Relaxed structures: Rb4CdZnSn2

The amount of In in Rb4CdZnSn2 was varied, by putting it in place of one Cd atom in cells of 48 and 32 atoms. In each cell the atoms and the lattice relaxed.

Rb4CdZnSn2 (C2/m), relaxed in HSE06:
{"group": "C2/m", "cell": {"a": 8.635, "b": 11.488, "c": 6.72, "beta": 90.96}, "sites": [["Cd", "2a", 0, 0, 0], ["Rb", "8j", 0.1455, 0.3304, 0.7496], ["Sn", "4i", 0.2447, 0, 0.7378], ["Zn", "2c", 0, 0, 0.5]]}

In substituting for Cd in Rb4CdZnSn2 (C2/m), 16.7% In, relaxed in r2SCAN:
{"group": "P-1", "cell": {"a": 13.151, "b": 13.173, "c": 14.168, "alpha": 69.06, "beta": 89.01, "gamma": 60.06}, "sites": [["Cd", "1d", 0.5, 0, 0], ["Cd", "2i", 0.1674, 0.6655, 0.6681], ["Cd", "2i", 0.3346, 0.333, 0.3333], ["In", "1a", 0, 0, 0], ["Rb", "2i", 0.0175, 0.7112, 0.2398], ["Rb", "2i", 0.0177, 0.7157, 0.9038], ["Rb", "2i", 0.1478, 0.9532, 0.4322], ["Rb", "2i", 0.1519, 0.9505, 0.7605], ["Rb", "2i", 0.1834, 0.384, 0.5687], ["Rb", "2i", 0.1862, 0.3776, 0.9033], ["Rb", "2i", 0.3142, 0.6198, 0.0959], ["Rb", "2i", 0.3173, 0.614, 0.4326], ["Rb", "2i", 0.3506, 0.0502, 0.2363], ["Rb", "2i", 0.3519, 0.0474, 0.5682], ["Rb", "2i", 0.4812, 0.2864, 0.7639], ["Rb", "2i", 0.4846, 0.2806, 0.0965], ["Sn", "2i", 0.005, 0.2522, 0.4955], ["Sn", "2i", 0.162, 0.4145, 0.1699], ["Sn", "2i", 0.1719, 0.9178, 0.1646], ["Sn", "2i", 0.3278, 0.0833, 0.8337], ["Sn", "2i", 0.3402, 0.5838, 0.831], ["Sn", "2i", 0.4931, 0.7486, 0.5029], ["Zn", "2i", 0.0831, 0.3335, 0.3325], ["Zn", "2i", 0.248, 0.0022, 0.9957], ["Zn", "2i", 0.4168, 0.6661, 0.6671]]}

In substituting for Cd in Rb4CdZnSn2 (C2/m), 16.7% In, relaxed in PBEsol:
{"group": "P-1", "cell": {"a": 12.942, "b": 13.0, "c": 14.0, "alpha": 69.09, "beta": 89.11, "gamma": 60.15}, "sites": [["Cd", "1d", 0.5, 0, 0], ["Cd", "2i", 0.1668, 0.6658, 0.6678], ["Cd", "2i", 0.3343, 0.3331, 0.3333], ["In", "1a", 0, 0, 0], ["Rb", "2i", 0.017, 0.7168, 0.9032], ["Rb", "2i", 0.0184, 0.7102, 0.2389], ["Rb", "2i", 0.1473, 0.9542, 0.4327], ["Rb", "2i", 0.1521, 0.949, 0.7613], ["Rb", "2i", 0.1828, 0.3853, 0.5686], ["Rb", "2i", 0.1866, 0.377, 0.902], ["Rb", "2i", 0.3141, 0.6204, 0.0965], ["Rb", "2i", 0.3177, 0.6127, 0.4331], ["Rb", "2i", 0.3496, 0.0518, 0.236], ["Rb", "2i", 0.3529, 0.0458, 0.5684], ["Rb", "2i", 0.4807, 0.2877, 0.7643], ["Rb", "2i", 0.4853, 0.2789, 0.0979], ["Sn", "2i", 0.0061, 0.2504, 0.4988], ["Sn", "2i", 0.1612, 0.4161, 0.1669], ["Sn", "2i", 0.1732, 0.9163, 0.1675], ["Sn", "2i", 0.3272, 0.0848, 0.8309], ["Sn", "2i", 0.3405, 0.5826, 0.8338], ["Sn", "2i", 0.4925, 0.75, 0.5], ["Zn", "2i", 0.0833, 0.3333, 0.3327], ["Zn", "2i", 0.2488, 0.0021, 0.9961], ["Zn", "2i", 0.4168, 0.6661, 0.6671]]}

In substituting for Cd in Rb4CdZnSn2 (C2/m), 16.7% In, relaxed in HSE06:
{"group": "P-1", "cell": {"a": 13.277, "b": 13.277, "c": 14.24, "alpha": 70.01, "beta": 69.15, "gamma": 60.16}, "sites": [["Cd", "1e", 0.5, 0.5, 0], ["Cd", "2i", 0.1671, 0.1673, 0.3322], ["Cd", "2i", 0.3328, 0.3344, 0.6665], ["In", "1a", 0, 0, 0], ["Rb", "2i", 0.0656, 0.3141, 0.9044], ["Rb", "2i", 0.0689, 0.3177, 0.5678], ["Rb", "2i", 0.1018, 0.8524, 0.4316], ["Rb", "2i", 0.1022, 0.8479, 0.7605], ["Rb", "2i", 0.2321, 0.4807, 0.2361], ["Rb", "2i", 0.2345, 0.485, 0.9043], ["Rb", "2i", 0.2664, 0.0178, 0.0957], ["Rb", "2i", 0.2715, 0.0179, 0.7603], ["Rb", "2i", 0.3985, 0.6478, 0.5688], ["Rb", "2i", 0.4015, 0.6495, 0.2363], ["Rb", "2i", 0.4328, 0.1829, 0.4306], ["Rb", "2i", 0.4371, 0.1864, 0.0959], ["Sn", "2i", 0.0762, 0.3398, 0.1695], ["Sn", "2i", 0.0892, 0.8289, 0.1641], ["Sn", "2i", 0.2421, 0.5064, 0.503], ["Sn", "2i", 0.2571, 0.9952, 0.4955], ["Sn", "2i", 0.411, 0.672, 0.8343], ["Sn", "2i", 0.4234, 0.1623, 0.8299], ["Zn", "2i", 0.0829, 0.5833, 0.6668], ["Zn", "2i", 0.2496, 0.7528, 0.9956], ["Zn", "2i", 0.4167, 0.9165, 0.3327]]}

In substituting for Cd in Rb4CdZnSn2 (C2/m), 25% In, relaxed in r2SCAN:
{"group": "C2/m", "cell": {"a": 13.028, "b": 22.762, "c": 10.802, "beta": 126.04}, "sites": [["Cd", "2b", 0, 0.5, 0], ["Cd", "4f", 0.25, 0.25, 0.5], ["In", "2a", 0, 0, 0], ["Rb", "8j", 0.0528, 0.4154, 0.3532], ["Rb", "8j", 0.0532, 0.0844, 0.3593], ["Rb", "8j", 0.1952, 0.1664, 0.1425], ["Rb", "8j", 0.1968, 0.3353, 0.1435], ["Sn", "4i", 0.2457, 0, 0.7523], ["Sn", "4i", 0.2459, 0.5, 0.7549], ["Sn", "8j", 0.0038, 0.2504, 0.7439], ["Zn", "4h", 0, 0.2505, 0.5], ["Zn", "4i", 0.2463, 0, 0.9937]]}

In substituting for Cd in Rb4CdZnSn2 (C2/m), 25% In, relaxed in PBEsol:
{"group": "C2/m", "cell": {"a": 12.824, "b": 22.453, "c": 10.673, "beta": 125.96}, "sites": [["Cd", "2b", 0, 0.5, 0], ["Cd", "4f", 0.25, 0.25, 0.5], ["In", "2a", 0, 0, 0], ["Rb", "8j", 0.0522, 0.4148, 0.3525], ["Rb", "8j", 0.0539, 0.0851, 0.3595], ["Rb", "8j", 0.1956, 0.166, 0.1428], ["Rb", "8j", 0.1977, 0.3359, 0.1453], ["Sn", "4i", 0.2436, 0.5, 0.7507], ["Sn", "4i", 0.2437, 0, 0.7488], ["Sn", "8j", 0.0056, 0.2504, 0.7478], ["Zn", "4h", 0, 0.2506, 0.5], ["Zn", "4i", 0.2468, 0, 0.9944]]}

In substituting for Cd in Rb4CdZnSn2 (C2/m), 25% In, relaxed in HSE06:
{"group": "C2/m", "cell": {"a": 13.224, "b": 22.974, "c": 10.871, "beta": 126.62}, "sites": [["Cd", "2b", 0, 0.5, 0], ["Cd", "4f", 0.25, 0.25, 0.5], ["In", "2a", 0, 0, 0], ["Rb", "8j", 0.0521, 0.4151, 0.3516], ["Rb", "8j", 0.0528, 0.0847, 0.3583], ["Rb", "8j", 0.1957, 0.1661, 0.1433], ["Rb", "8j", 0.1974, 0.3356, 0.1439], ["Sn", "4i", 0.2454, 0, 0.7519], ["Sn", "4i", 0.2462, 0.5, 0.754], ["Sn", "8j", 0.0039, 0.2504, 0.7449], ["Zn", "4h", 0, 0.2505, 0.5], ["Zn", "4i", 0.2454, 0, 0.9935]]}
